Relaxed structures: MnCo4Al5

In MnCo4Al5, every Co atom was replaced by Cu or Ir. Each began in the structure of MnCo4Al5, and the atoms and the lattice relaxed within its symmetry.

MnIr4Al5 (P4/mmm), held on the lattice of MnCo4Al5, spin-polarized, relaxed in PBEsol (VASP):
{"group": "P4/mmm", "cell": {"a": 2.82, "c": 14.455}, "sites": [["Al", "1d", 0.5, 0.5, 0.5], ["Al", "2h", 0.5, 0.5, 0.0905], ["Al", "2h", 0.5, 0.5, 0.2955], ["Ir", "2g", 0, 0, 0.1953], ["Ir", "2g", 0, 0, 0.3985], ["Mn", "1a", 0, 0, 0]]}
